Monoclinic Mg2Hg2ZnS5 from first principles

The starting structure is that of HgS (F-43m), with 1/5 of the Hg replaced by Zn and 2/5 of the Hg replaced by Mg in one ordered arrangement.

How was it computed?
The geometry is from r2SCAN (our DFT code, 500 eV cutoff) under symmetry constraints. Values from the hybrid HSE06 (our DFT code) and PBEsol (our DFT code) follow a separate relaxation.

Computing times, on virtual CPUs of a shared AMD EPYC server
Method | k-points | One run
r2SCAN (our DFT code) | 6×6×6 | 3 min on 1 CPU
PBEsol (our DFT code) | 6×6×6 | 1.8 min on 1 CPU
HLE17 (VASP) | 6×6×6 | not given
r2SCAN+D3(BJ)-ATM (our DFT code) | 6×6×6 | 1.8 min on 1 CPU
PBE0+SOC (our DFT code) | 4×4×4 | 7.2 min on 16 CPUs
HSE06 (our DFT code) | 4×4×4 | 1.7 min on 2 CPUs
One run is the wall time to compute the 10-atom cell from scratch, at fixed geometry with those k-points, plus any analysis of its bands, orbitals and charges, which differs between methods. Semilocal runs correct the energies, forces and stresses of PBE0+SOC (our DFT code) and HSE06 (our DFT code) for a coarse k-mesh, and a single run's time leaves them out.

Spin-orbit coupling is left out of the properties listed below, though the crystal holds Hg. The formation energy's elemental references include the S8 molecule. The HSE06 k-mesh is coarse, which can put its gap about 0.05 eV off.

Where are the atoms?
data_Mg2Hg2ZnS5
_symmetry_space_group_name_H-M 'Cm'
_symmetry_Int_Tables_number 8
_cell_length_a 13.348
_cell_length_b 4.029
_cell_length_c 9.895
_cell_angle_alpha 90
_cell_angle_beta 119.22
_cell_angle_gamma 90
loop_
_atom_site_label
_atom_site_fract_x
_atom_site_fract_y
_atom_site_fract_z
Mg1 0.5944 0 0.3999
Mg2 0.201 0 0.8045
S1 0.7859 0 0.423
S2 0.3972 0 0.8471
S3 0.9932 0 0.2605
S4 0.6081 0 0.6559
S5 0.2149 0 0.0614
Zn1 0.8 0 0.1971
Hg1 0.0085 0 0.0117
Hg2 0.3967 0 0.5889

What does the calculation predict?
Property | r2SCAN | HSE06 | PBEsol
Band gap (eV) | 1.54 | 2.12 | 1.10
Formation energy (eV/atom) | −0.946 | −0.915 | −0.804
Volume per atom (Å³) | 23.22 | 23.30 | 22.84
Bulk modulus (GPa) | n/a | 62 | 62

In r2SCAN the gap is direct; the valence edge is mainly S p; the conduction edge is mainly Hg s and S s. PBE0 typically makes a semiconductor's gap 0.5 eV too wide. The hybrid PBE0+SOC in our DFT code disagrees on the band gap, giving 2.80 eV.

What is known of its stability?
At 0 K, r2SCAN finds a vibration that is very soft or unstable, though PBEsol finds no imaginary vibration at the zone centre.